Magnetic moments of Li3Mn2F7 (C2/c)

The starting structure is Materials Project mp-764189.

VASP relaxed the atoms and the lattice in PBE+U, with PBE PAW potentials (Li_sv, F, Mn_pv), a 520 eV cutoff, Gaussian smearing of 0.05 eV, U = 3.9 eV on Mn d and 5×5×2 k-points along the computed cell's own vectors. r2SCAN was run once at that geometry, with no U, from the same starting spins. The spins are collinear and spin–orbit coupling is left out, so no moment has an orbital part. An atom's moment is the part within a sphere round it, so the atoms' moments needn't add up to the cell's. In a test, such moments on V to Ni lay typically 0.2 to 0.4 μB from measured ordered moments. In a test, a search of spin orders like the one below ended with antiparallel spins for three in four known antiferromagnets, and with parallel ones for seven in eight ferromagnets.

Computing times, on virtual CPUs of a shared Intel Xeon server
Method | k-points | Work | Runs | Total CPU time
PBE+U (VASP) | 5×5×2 | 1 cell of 24 atoms, relaxed | 6 | 3.4 h
r2SCAN (VASP) | 5×5×2 | 1 cell of 24 atoms, fixed geometry | 1 | 82 min
A total includes any relaxation, mostly from another method's geometry, and further runs for band edges, spin states, other properties or references, whose cells and meshes can differ.

The PBE+U formation energy is against the pure elements, each relaxed by the same method but with no U on Mn. It includes the fitted corrections of Wang et al. (2021) that the Materials Project uses: −0.462 eV for each F and −1.668 eV for each Mn. In a test on known compounds, such values lay typically 0.05 eV per atom from measured enthalpies, and over 0.18 in one case of ten. It doesn't show whether the crystal is stable against other compounds.

The crystal is monoclinic (C2/c). Its 24-atom cell in POSCAR format:
Li3Mn2F7
1.0
5.4808 -2.6295 0.0274
5.4808 2.6295 0.0274
-1.7763 0 9.7429
Li F Mn
6 14 4
Direct
0.8368 0.3058 0.1604
0.3058 0.8368 0.6604
0.0008 0.5008 0.4998
0.5008 0.0008 0.9998
0.6958 0.1647 0.3391
0.1647 0.6958 0.8391
0.7509 0.5765 0.0436
0.2657 0.1544 0.1683
0.9839 0.1937 0.3743
0.5765 0.7509 0.5436
0.1544 0.2657 0.6683
0.1937 0.9839 0.8743
0.8078 0.0177 0.1253
0.8472 0.7359 0.3312
0.425 0.2507 0.4559
0.0177 0.8078 0.6253
0.4492 0.5523 0.2498
0.7359 0.8472 0.8312
0.2507 0.425 0.9559
0.5523 0.4492 0.7498
0.4129 0.9108 0.3429
0.9108 0.4129 0.8429
0.0907 0.5886 0.1566
0.5886 0.0907 0.6566

Spin moments in μB, in the same order of atoms:
PBE+U: 0.00 0.00 0.00 0.00 0.00 0.00 0.00 0.00 0.02 0.00 0.00 0.02 −0.02 0.00 0.00 −0.02 0.00 0.00 0.00 0.00 4.67 4.67 −4.67 −4.67
r2SCAN: 0.00 0.00 0.00 0.00 0.00 0.00 0.00 0.00 0.04 0.00 0.00 0.04 −0.04 0.00 0.00 −0.04 0.00 0.00 0.00 0.00 4.61 4.61 −4.61 −4.61

Net spin moment of the 24-atom cell: PBE+U gives 0.00 μB, r2SCAN gives 0.00 μB
Formation energy: PBE+U gives −3.041 eV/atom
Volume: PBE+U gives 11.71 Å³ per atom

In PBE+U the state given has antiparallel spins that cancel, and a gap at the computed k-points. Its spins started with sizes of 5 μB on Mn. The crystal was first relaxed from a start with parallel spins, and two other patterns of signs were then tried at that geometry. The lower lay 7 meV per atom of Mn below the first state, so it was relaxed in its turn and is the one given. The first had parallel spins, with a net moment of 20.00 μB for this cell. So small a difference leaves the true order open. The relaxation kept the symmetry of the atoms and their starting spins. Any distortions of under 0.02 Å were then averaged out. The crystal started in the space group Cc and ended in C2/c. That change may belong to this one state at 0 K, and need not be seen in a sample.